Relaxed structures: Si3N4

In Si3N4, every N atom was replaced by P or As. Each began in the structure of Si3N4, and the atoms and the lattice relaxed within its symmetry.

Si3P4 (P63/m), unstable to distortion according to a learned potential, relaxed in PBEsol:
{"group": "P6_3/m", "cell": {"a": 9.697, "c": 3.651}, "sites": [["P", "2d", "1/3", "2/3", 0.75], ["P", "6h", 0.0257, 0.3737, 0.25], ["Si", "6h", 0.1737, 0.4022, 0.75]]}

Si3As4 (P63/m), unstable to distortion according to a learned potential, relaxed in PBEsol:
{"group": "P6_3/m", "cell": {"a": 10.082, "c": 3.891}, "sites": [["As", "2d", "1/3", "2/3", 0.75], ["As", "6h", 0.0393, 0.3936, 0.25], ["Si", "6h", 0.1803, 0.3965, 0.75]]}
